Relaxed structures: WO3

The amount of Ti in WO3 was varied, by putting it in place of one W atom in cells of 32 and 16 atoms. In each cell the atoms and the lattice relaxed.

WO3 (P4/nmm), relaxed in r2SCAN (our DFT code):
{"group": "P4/nmm", "origin": 2, "cell": {"a": 5.3, "c": 3.97}, "sites": [["O", "2c", 0.25, 0.25, 0.4918], ["O", "4d", 0, 0, 0], ["W", "2c", 0.25, 0.25, 0.93]]}

WO3 (P4/nmm), relaxed in SCAN (VASP):
{"group": "P4/nmm", "origin": 2, "cell": {"a": 5.312, "c": 3.944}, "sites": [["O", "2c", 0.25, 0.25, 0.4905], ["O", "4d", 0, 0, 0], ["W", "2c", 0.25, 0.25, 0.9343]]}

WO3 (P4/nmm), relaxed in MS-PBEl (VASP):
{"group": "P4/nmm", "origin": 2, "cell": {"a": 5.344, "c": 4.001}, "sites": [["O", "2c", 0.25, 0.25, 0.4947], ["O", "4d", 0, 0, 0], ["W", "2c", 0.25, 0.25, 0.9333]]}

Ti substituting for W in WO3 (P4/nmm), 12.5% Ti, relaxed in r2SCAN (our DFT code):
{"group": "I4mm", "cell": {"a": 10.648, "c": 7.873}, "sites": [["O", "2a", 0, 0, 0.011], ["O", "2a", 0, 0, 0.5017], ["O", "4b", 0, 0.5, 0.0041], ["O", "8c", 0.1257, 0.1257, 0.2509], ["O", "8c", 0.1275, 0.1275, 0.7514], ["O", "8c", 0.2489, 0.2489, 0.494], ["O", "16e", 0.1238, 0.3749, 0.249], ["Ti", "2a", 0, 0, 0.7899], ["W", "2a", 0, 0, 0.2791], ["W", "4b", 0, 0.5, 0.2829], ["W", "8c", 0.2468, 0.2468, 0.7168]]}

Ti substituting for W in WO3 (P4/nmm), 12.5% Ti, relaxed in PBEsol (GPAW):
{"group": "I4mm", "cell": {"a": 10.671, "c": 7.82}, "sites": [["O", "2a", 0, 0, 0.0115], ["O", "2a", 0, 0, 0.5031], ["O", "4b", 0, 0.5, 0.0048], ["O", "8c", 0.1257, 0.1257, 0.2514], ["O", "8c", 0.1273, 0.1273, 0.7507], ["O", "8c", 0.2493, 0.2493, 0.4932], ["O", "16e", 0.1238, 0.3749, 0.2491], ["Ti", "2a", 0, 0, 0.7874], ["W", "2a", 0, 0, 0.2779], ["W", "4b", 0, 0.5, 0.2809], ["W", "8c", 0.2469, 0.2469, 0.7187]]}

Ti substituting for W in WO3 (P4/nmm), 12.5% Ti, relaxed in MS-PBEl (VASP):
{"group": "I4mm", "cell": {"a": 10.736, "c": 7.925}, "sites": [["O", "2a", 0, 0, 0.0104], ["O", "2a", 0, 0, 0.5003], ["O", "4b", 0, 0.5, 0.003], ["O", "8c", 0.1257, 0.1257, 0.2506], ["O", "8c", 0.1276, 0.1276, 0.7516], ["O", "8c", 0.2489, 0.2489, 0.4953], ["O", "16e", 0.1238, 0.375, 0.249], ["Ti", "2a", 0, 0, 0.7879], ["W", "2a", 0, 0, 0.2769], ["W", "4b", 0, 0.5, 0.2813], ["W", "8c", 0.2469, 0.2469, 0.7185]]}

Ti substituting for W in WO3 (P4/nmm), 12.5% Ti, relaxed in HSE06 (VASP):
{"group": "I4mm", "cell": {"a": 10.647, "c": 7.843}, "sites": [["O", "2a", 0, 0, 0.0095], ["O", "2a", 0, 0, 0.5008], ["O", "4b", 0, 0.5, 0.0037], ["O", "8c", 0.1257, 0.1257, 0.2505], ["O", "8c", 0.1274, 0.1274, 0.7513], ["O", "8c", 0.2488, 0.2488, 0.4945], ["O", "16e", 0.1237, 0.3748, 0.2492], ["Ti", "2a", 0, 0, 0.7888], ["W", "2a", 0, 0, 0.2775], ["W", "4b", 0, 0.5, 0.2816], ["W", "8c", 0.2465, 0.2465, 0.7184]]}

Ti substituting for W in WO3 (P4/nmm), 25% Ti, relaxed in r2SCAN (our DFT code):
{"group": "I4mm", "cell": {"a": 7.562, "c": 7.79}, "sites": [["O", "2a", 0, 0, 0.4893], ["O", "2a", 0, 0, 0.9988], ["O", "4b", 0, 0.5, 0.0073], ["O", "8d", 0, 0.2497, 0.2514], ["O", "8d", 0, 0.2551, 0.7474], ["Ti", "2a", 0, 0, 0.7188], ["W", "2a", 0, 0, 0.2247], ["W", "4b", 0, 0.5, 0.2794]]}

Ti substituting for W in WO3 (P4/nmm), 25% Ti, relaxed in PBEsol (GPAW):
{"group": "I4mm", "cell": {"a": 7.574, "c": 7.754}, "sites": [["O", "2a", 0, 0, 0.4889], ["O", "2a", 0, 0, 0.9981], ["O", "4b", 0, 0.5, 0.0077], ["O", "8d", 0, 0.2497, 0.251], ["O", "8d", 0, 0.2548, 0.7479], ["Ti", "2a", 0, 0, 0.7209], ["W", "2a", 0, 0, 0.2263], ["W", "4b", 0, 0.5, 0.2774]]}

Ti substituting for W in WO3 (P4/nmm), 25% Ti, relaxed in LDA (Quantum ESPRESSO):
{"group": "I4mm", "cell": {"a": 7.547, "c": 7.665}, "sites": [["O", "2a", 0, 0, 0.489], ["O", "2a", 0, 0, 0.9955], ["O", "4b", 0, 0.5, 0.009], ["O", "8d", 0, 0.2498, 0.2508], ["O", "8d", 0, 0.2536, 0.7486], ["Ti", "2a", 0, 0, 0.7243], ["W", "2a", 0, 0, 0.2287], ["W", "4b", 0, 0.5, 0.2735]]}

Ti substituting for W in WO3 (P4/nmm), 25% Ti, relaxed in SCAN (VASP):
{"group": "I4mm", "cell": {"a": 7.571, "c": 7.756}, "sites": [["O", "2a", 0, 0, 0.4889], ["O", "2a", 0, 0, 0.9979], ["O", "4b", 0, 0.5, 0.0078], ["O", "8d", 0, 0.2498, 0.2509], ["O", "8d", 0, 0.2547, 0.7477], ["Ti", "2a", 0, 0, 0.7215], ["W", "2a", 0, 0, 0.2268], ["W", "4b", 0, 0.5, 0.2775]]}

Ti substituting for W in WO3 (P4/nmm), 25% Ti, relaxed in MS-PBEl (VASP):
{"group": "I4mm", "cell": {"a": 7.631, "c": 7.815}, "sites": [["O", "2a", 0, 0, 0.4902], ["O", "2a", 0, 0, 0], ["O", "4b", 0, 0.5, 0.0057], ["O", "8d", 0, 0.2497, 0.251], ["O", "8d", 0, 0.2552, 0.7476], ["Ti", "2a", 0, 0, 0.7235], ["W", "2a", 0, 0, 0.2283], ["W", "4b", 0, 0.5, 0.2761]]}

Ti substituting for W in WO3 (P4/nmm), 25% Ti, relaxed in HSE06 (our DFT code):
{"group": "I4mm", "cell": {"a": 7.529, "c": 7.808}, "sites": [["O", "2a", 0, 0, 0.4899], ["O", "2a", 0, 0, 0.9999], ["O", "4b", 0, 0.5, 0.0064], ["O", "8d", 0, 0.2493, 0.2512], ["O", "8d", 0, 0.2555, 0.7477], ["Ti", "2a", 0, 0, 0.7156], ["W", "2a", 0, 0, 0.2231], ["W", "4b", 0, 0.5, 0.2816]]}
